Relaxed structures: Ti4ZnInN2

One point defect at a time was put into Ti4ZnInN2: In vacancy; Ti-on-In antisite. The perfect cell has 32 atoms. Its lattice was held, and the atoms relaxed.

Ti4ZnInN2 (P-6m2), relaxed in r2SCAN+D3(BJ):
{"group": "P-6m2", "cell": {"a": 3.024, "c": 13.546}, "sites": [["In", "1d", "1/3", "2/3", 0.5], ["N", "2i", "2/3", "1/3", 0.2412], ["Ti", "2g", 0, 0, 0.3243], ["Ti", "2h", "1/3", "2/3", 0.1591], ["Zn", "1a", 0, 0, 0]]}

A neutral In vacancy in Ti4ZnInN2 (P-6m2), 32-atom cell, relaxed in r2SCAN:
{"group": "P-6m2", "cell": {"a": 6.086, "c": 13.619}, "sites": [["In", "3k", 0.166, 0.3319, 0.5], ["N", "2h", "1/3", "2/3", 0.2456], ["N", "6n", 0.3328, 0.1664, 0.2423], ["Ti", "2g", 0, 0, 0.3247], ["Ti", "2i", "2/3", "1/3", 0.1605], ["Ti", "6n", 0.1666, 0.3332, 0.1616], ["Ti", "6n", 0.5024, 0.0048, 0.3245], ["Zn", "1a", 0, 0, 0], ["Zn", "3j", 0.0029, 0.5014, 0]]}

A neutral In vacancy in Ti4ZnInN2 (P-6m2), 32-atom cell, relaxed in PBEsol:
{"group": "P-6m2", "cell": {"a": 6.054, "c": 13.5}, "sites": [["In", "3k", 0.0016, 0.5008, 0.5], ["N", "2i", "2/3", "1/3", 0.2451], ["N", "6n", 0.167, 0.3339, 0.243], ["Ti", "2g", 0, 0, 0.162], ["Ti", "2h", "1/3", "2/3", 0.3246], ["Ti", "6n", 0.0002, 0.5001, 0.162], ["Ti", "6n", 0.3316, 0.1658, 0.3242], ["Zn", "1c", "1/3", "2/3", 0], ["Zn", "3j", 0.3337, 0.1668, 0]]}

A neutral In vacancy in Ti4ZnInN2 (P-6m2), 32-atom cell, relaxed in r2SCAN+D3(BJ):
{"group": "P-6m2", "cell": {"a": 6.048, "c": 13.546}, "sites": [["In", "3k", 0.0014, 0.5007, 0.5], ["N", "2i", "2/3", "1/3", 0.2456], ["N", "6n", 0.1669, 0.3338, 0.2422], ["Ti", "2g", 0, 0, 0.1596], ["Ti", "2h", "1/3", "2/3", 0.3251], ["Ti", "6n", 0.328, 0.164, 0.3253], ["Ti", "6n", 0.5, 0.0001, 0.161], ["Zn", "1c", "1/3", "2/3", 0], ["Zn", "3j", 0.3364, 0.1682, 0]]}

A neutral Ti-on-In antisite in Ti4ZnInN2 (P-6m2), 32-atom cell, relaxed in r2SCAN:
{"group": "P-6m2", "cell": {"a": 6.086, "c": 13.619}, "sites": [["In", "3k", 0.5017, 0.0035, 0.5], ["N", "2i", "2/3", "1/3", 0.2416], ["N", "6n", 0.167, 0.334, 0.2407], ["Ti", "1b", 0, 0, 0.5], ["Ti", "2g", 0, 0, 0.1579], ["Ti", "2h", "1/3", "2/3", 0.3257], ["Ti", "6n", 0.3275, 0.1637, 0.3234], ["Ti", "6n", 0.5002, 0.0004, 0.1603], ["Zn", "1c", "1/3", "2/3", 0], ["Zn", "3j", 0.3331, 0.1666, 0]]}

A neutral Ti-on-In antisite in Ti4ZnInN2 (P-6m2), 32-atom cell, relaxed in PBEsol:
{"group": "P-6m2", "cell": {"a": 6.054, "c": 13.5}, "sites": [["In", "3k", 0.5015, 0.0031, 0.5], ["N", "2i", "2/3", "1/3", 0.2421], ["N", "6n", 0.1669, 0.3339, 0.241], ["Ti", "1b", 0, 0, 0.5], ["Ti", "2g", 0, 0, 0.1584], ["Ti", "2h", "1/3", "2/3", 0.325], ["Ti", "6n", 0.3278, 0.1639, 0.3233], ["Ti", "6n", 0.5002, 0.0004, 0.1608], ["Zn", "1c", "1/3", "2/3", 0], ["Zn", "3j", 0.3334, 0.1667, 0]]}

A neutral Ti-on-In antisite in Ti4ZnInN2 (P-6m2), 32-atom cell, relaxed in r2SCAN+D3(BJ):
{"group": "P-6m2", "cell": {"a": 6.048, "c": 13.546}, "sites": [["In", "3k", 0.5017, 0.0034, 0.5], ["N", "2i", "2/3", "1/3", 0.2414], ["N", "6n", 0.167, 0.334, 0.2406], ["Ti", "1b", 0, 0, 0.5], ["Ti", "2g", 0, 0, 0.1572], ["Ti", "2h", "1/3", "2/3", 0.3261], ["Ti", "6n", 0.3279, 0.164, 0.3239], ["Ti", "6n", 0.5002, 0.0004, 0.1594], ["Zn", "1c", "1/3", "2/3", 0], ["Zn", "3j", 0.3331, 0.1666, 0]]}
